Orthorhombic IrNi from first principles

This crystal was modelled from CoCu (Cmmm; itself made from Ni by substitution) by replacing Co by Ir, then replacing Cu by Ni.

Method
r2SCAN: meta-GGA DFT (VASP), gave the structure
PBEsol: plane-wave DFT (VASP), relaxed for itself
SevenNet-l3i5: machine-learned potential, relaxed for itself
WC: all-electron DFT with the Wu-Cohen GGA (FLEUR), at the r2SCAN geometry

Computing times, on virtual CPUs of a shared Intel Xeon server
Method | k-points | One run
r2SCAN (VASP) | 16×16×9 | not given
PBEsol (VASP) | 16×16×9 | not given
WC (FLEUR) | 16×16×9 | 3.1 min on 1 CPU
r2SCAN+rVV10 (VASP) | 16×16×9 | not given
SevenNet-l3i5 | n/a | under 1 s on 1 CPU
One run is the wall time to compute the 2-atom cell from scratch, at fixed geometry with those k-points, plus any analysis of its bands, orbitals and charges, which differs between methods.

A machine-learned potential finds that this structure, once disturbed, distorts and gains at least 194 meV per atom. The properties listed below are for a state with no moment on Ni. The Fermi velocity is from interpolated bands, which at times puts it 10 to 20% too low. The density of states is a broadened average over interpolated bands, and can be 20% or more from the value at the Fermi level itself.

Structure
The crystal is orthorhombic (Cmmm). Its primitive cell in extended XYZ format, in Å:
2
Lattice="1.3372 -2.2466 0 1.3372 2.2466 0 0 0 4.303" pbc="T T T"
Ir 0 0 0
Ni 1.337 0 2.151

Stability
At 0 K, PBEsol finds it unstable, with imaginary vibration at the zone centre (down to 120i cm⁻¹). In r2SCAN it is unstable against its elements.

Properties
Property | r2SCAN | PBEsol | SevenNet-l3i5 | WC
Formation energy (eV/atom) | 0.241 | 0.237 | 0.111 | n/a
Volume per atom (Å³) | 12.93 | 12.75 | 12.88 | n/a
Density of states at E_F (states/eV per atom) | 1.59 | 1.77 | n/a | 1.76
Highest phonon at Γ (cm⁻¹) | n/a | 254 | 244 | n/a
Mean Fermi velocity (10⁵ m/s) | 3.2 | 3.0 | n/a | 3.0

It has no band gap in r2SCAN, and the states at the Fermi level are mainly Ni d and Ir d.